Relaxed structures: Y3Zn4Al2

In Y3Zn4Al2, every Zn atom was replaced by Cd, In or Hg. Each began in the structure of Y3Zn4Al2, and the atoms and the lattice relaxed within its symmetry.

Y3Zn4Al2 (C2/m), relaxed in PBEsol:
{"group": "C2/m", "cell": {"a": 10.412, "b": 4.416, "c": 8.417, "beta": 112.91}, "sites": [["Al", "4i", 0.1206, 0.5, 0.286], ["Y", "2a", 0, 0, 0], ["Y", "4i", 0.1615, 0.5, 0.6747], ["Zn", "4i", 0.0727, 0, 0.4076], ["Zn", "4i", 0.2162, 0.5, 0.048]]}

Y3Zn4Al2 (C2/m), relaxed in HISS:
{"group": "C2/m", "cell": {"a": 10.558, "b": 4.474, "c": 8.534, "beta": 112.61}, "sites": [["Al", "4i", 0.1171, 0.5, 0.2826], ["Y", "2a", 0, 0, 0], ["Y", "4i", 0.1635, 0.5, 0.6732], ["Zn", "4i", 0.0714, 0, 0.4061], ["Zn", "4i", 0.2144, 0.5, 0.0462]]}

Y3Zn4Al2 (C2/m), relaxed in HSE06:
{"group": "C2/m", "cell": {"a": 10.567, "b": 4.486, "c": 8.553, "beta": 112.86}, "sites": [["Al", "4i", 0.1164, 0.5, 0.2819], ["Y", "2a", 0, 0, 0], ["Y", "4i", 0.1637, 0.5, 0.6731], ["Zn", "4i", 0.0717, 0, 0.4062], ["Zn", "4i", 0.2138, 0.5, 0.0456]]}

Y3Cd4Al2 (C2/m), relaxed in PBEsol:
{"group": "C2/m", "cell": {"a": 10.792, "b": 4.727, "c": 8.905, "beta": 116.76}, "sites": [["Al", "4i", 0.1099, 0.5, 0.277], ["Cd", "4i", 0.0737, 0, 0.4035], ["Cd", "4i", 0.2052, 0.5, 0.0429], ["Y", "2a", 0, 0, 0], ["Y", "4i", 0.1651, 0.5, 0.6701]]}

Y3Cd4Al2 (C2/m), relaxed in HISS:
{"group": "C2/m", "cell": {"a": 10.962, "b": 4.766, "c": 9.003, "beta": 115.94}, "sites": [["Al", "4i", 0.1087, 0.5, 0.2755], ["Cd", "4i", 0.074, 0, 0.4039], ["Cd", "4i", 0.204, 0.5, 0.0413], ["Y", "2a", 0, 0, 0], ["Y", "4i", 0.1658, 0.5, 0.6703]]}

Y3Cd4Al2 (C2/m), relaxed in HSE06:
{"group": "C2/m", "cell": {"a": 10.963, "b": 4.776, "c": 9.02, "beta": 116.21}, "sites": [["Al", "4i", 0.1086, 0.5, 0.2754], ["Cd", "4i", 0.0749, 0, 0.4047], ["Cd", "4i", 0.2033, 0.5, 0.0408], ["Y", "2a", 0, 0, 0], ["Y", "4i", 0.1657, 0.5, 0.6704]]}

Y3In4Al2 (C2/m), unstable to distortion according to a learned potential, relaxed in PBEsol:
{"group": "C2/m", "cell": {"a": 10.866, "b": 4.742, "c": 8.933, "beta": 116.13}, "sites": [["Al", "4i", 0.109, 0.5, 0.2787], ["In", "4i", 0.0661, 0, 0.3944], ["In", "4i", 0.2056, 0.5, 0.0468], ["Y", "2a", 0, 0, 0], ["Y", "4i", 0.1658, 0.5, 0.6672]]}

Y3In4Al2 (C2/m), unstable to distortion according to a learned potential, relaxed in HISS:
{"group": "C2/m", "cell": {"a": 10.988, "b": 4.746, "c": 8.969, "beta": 115.01}, "sites": [["Al", "4i", 0.1066, 0.5, 0.2769], ["In", "4i", 0.0661, 0, 0.3948], ["In", "4i", 0.2043, 0.5, 0.0452], ["Y", "2a", 0, 0, 0], ["Y", "4i", 0.1668, 0.5, 0.6669]]}

Y3In4Al2 (C2/m), unstable to distortion according to a learned potential, relaxed in HSE06:
{"group": "C2/m", "cell": {"a": 10.995, "b": 4.768, "c": 8.999, "beta": 115.42}, "sites": [["Al", "4i", 0.1073, 0.5, 0.2775], ["In", "4i", 0.0659, 0, 0.3943], ["In", "4i", 0.2047, 0.5, 0.046], ["Y", "2a", 0, 0, 0], ["Y", "4i", 0.1666, 0.5, 0.6669]]}

Y3Hg4Al2 (C2/m), unstable to distortion according to a learned potential, relaxed in PBEsol:
{"group": "C2/m", "cell": {"a": 10.838, "b": 4.66, "c": 8.818, "beta": 115.79}, "sites": [["Al", "4i", 0.1136, 0.5, 0.2824], ["Hg", "4i", 0.0844, 0, 0.411], ["Hg", "4i", 0.1953, 0.5, 0.039], ["Y", "2a", 0, 0, 0], ["Y", "4i", 0.1622, 0.5, 0.6748]]}

Y3Hg4Al2 (C2/m), unstable to distortion according to a learned potential, relaxed in HISS:
{"group": "C2/m", "cell": {"a": 10.966, "b": 4.679, "c": 8.875, "beta": 114.73}, "sites": [["Al", "4i", 0.1124, 0.5, 0.2809], ["Hg", "4i", 0.0833, 0, 0.4098], ["Hg", "4i", 0.1957, 0.5, 0.0387], ["Y", "2a", 0, 0, 0], ["Y", "4i", 0.1632, 0.5, 0.6746]]}

Y3Hg4Al2 (C2/m), unstable to distortion according to a learned potential, relaxed in HSE06:
{"group": "C2/m", "cell": {"a": 10.976, "b": 4.692, "c": 8.895, "beta": 115.05}, "sites": [["Al", "4i", 0.1119, 0.5, 0.2805], ["Hg", "4i", 0.0842, 0, 0.4108], ["Hg", "4i", 0.1948, 0.5, 0.0378], ["Y", "2a", 0, 0, 0], ["Y", "4i", 0.1632, 0.5, 0.6746]]}

Y3Hg4Al2 (C2/m), held on the lattice of Y3Zn4Al2, relaxed in r2SCAN:
{"group": "C2/m", "cell": {"a": 10.532, "b": 4.436, "c": 8.478, "beta": 112.01}, "sites": [["Al", "4i", 0.132, 0.5, 0.3007], ["Hg", "4i", 0.0843, 0, 0.4086], ["Hg", "4i", 0.2027, 0.5, 0.0512], ["Y", "2a", 0, 0, 0], ["Y", "4i", 0.1539, 0.5, 0.6794]]}

Y3Hg4Al2 (C2/m), held on the lattice of Y3Zn4Al2, relaxed in PBEsol:
{"group": "C2/m", "cell": {"a": 10.412, "b": 4.416, "c": 8.417, "beta": 112.91}, "sites": [["Al", "4i", 0.1257, 0.5, 0.2951], ["Hg", "4i", 0.0828, 0, 0.408], ["Hg", "4i", 0.2024, 0.5, 0.0497], ["Y", "2a", 0, 0, 0], ["Y", "4i", 0.1567, 0.5, 0.6776]]}

Y3Hg4Al2 (C2/m), held on the lattice of Y3Zn4Al2, relaxed in HISS:
{"group": "C2/m", "cell": {"a": 10.559, "b": 4.473, "c": 8.535, "beta": 112.63}, "sites": [["Al", "4i", 0.1236, 0.5, 0.2925], ["Hg", "4i", 0.0822, 0, 0.4074], ["Hg", "4i", 0.2026, 0.5, 0.0488], ["Y", "2a", 0, 0, 0], ["Y", "4i", 0.1584, 0.5, 0.6769]]}

Y3Hg4Al2 (C2/m), held on the lattice of Y3Zn4Al2, relaxed in HSE06:
{"group": "C2/m", "cell": {"a": 10.567, "b": 4.487, "c": 8.553, "beta": 112.87}, "sites": [["Al", "4i", 0.1213, 0.5, 0.2904], ["Hg", "4i", 0.0827, 0, 0.4082], ["Hg", "4i", 0.2012, 0.5, 0.0472], ["Y", "2a", 0, 0, 0], ["Y", "4i", 0.1592, 0.5, 0.6767]]}
